Relaxed structures: Co3NiB2

One point defect at a time was put into Co3NiB2: B vacancy; Ni-on-Co antisite (site 3 of 3). The perfect cell has 36 atoms. Its lattice was held, and the atoms relaxed.

A neutral B vacancy in Co3NiB2 (Cmmm), 36-atom cell, spin-polarized, relaxed in PBEsol:
35
Lattice="0 0 -6.948 0 -6.9645 0 -6.252 3.4823 0" pbc="T T T"
Co -2.082 -5.799 -6.945
Co -2.086 -1.166 -6.945
Co -2.084 -3.482 -5.805
Co -4.177 0.01 -5.81
Co -6.243 3.472 -5.81
B -3.123 -5.221 -5.212
B -1.04 -5.223 -5.209
B -5.21 -1.741 -5.206
B -3.128 -1.741 -5.209
B -1.045 -1.744 -5.212
B -5.21 1.741 -5.212
Ni -4.171 -3.484 -4.626
Ni -6.249 0.002 -4.626
Ni -2.084 0 -4.643
Co -2.084 -4.629 -3.487
Co -6.245 -2.353 -3.46
Co -2.084 -2.335 -3.487
Co -4.175 -1.129 -3.46
Co -4.18 1.166 -3.459
Co -6.24 2.316 -3.459
Ni -4.168 -3.505 -2.279
Ni 0 -3.46 -2.279
Ni -2.084 0 -2.313
B -3.099 -5.219 -1.741
B -1.052 -5.214 -1.746
B -3.116 -1.75 -1.746
B -5.21 -1.741 -1.744
B -1.069 -1.746 -1.741
Co -4.167 0.019 -1.16
Co -0.001 -0.019 -1.16
Co -2.084 -3.482 -1.143
Co -4.173 -2.315 -0.011
Co -6.247 -1.168 -0.011
Co -6.249 1.197 -0.01
Co -4.171 2.286 -0.01

A neutral Ni-on-Co antisite (site 3 of 3) in Co3NiB2 (Cmmm), 36-atom cell, spin-polarized, relaxed in PBEsol:
{"group": "Cmm2", "cell": {"a": 6.965, "b": 12.504, "c": 6.948}, "sites": [["B", "4c", 0.25, 0.25, 0.251], ["B", "4c", 0.25, 0.25, 0.7492], ["B", "8f", 0.248, 0.0805, 0.7502], ["B", "8f", 0.2495, 0.0818, 0.2504], ["Co", "2a", 0, 0, 0.8315], ["Co", "4d", 0.1651, 0, 0.4996], ["Co", "4d", 0.1652, 0.5, 0.0013], ["Co", "4e", 0, 0.3333, 0.1646], ["Co", "4e", 0, 0.3337, 0.8346], ["Co", "8f", 0.1646, 0.3334, 0.5005], ["Co", "8f", 0.169, 0.1666, 0.9996], ["Ni", "2a", 0, 0, 0.1652], ["Ni", "2b", 0, 0.5, 0.3321], ["Ni", "2b", 0, 0.5, 0.6674], ["Ni", "4e", 0, 0.1668, 0.3319], ["Ni", "4e", 0, 0.1671, 0.6683]]}
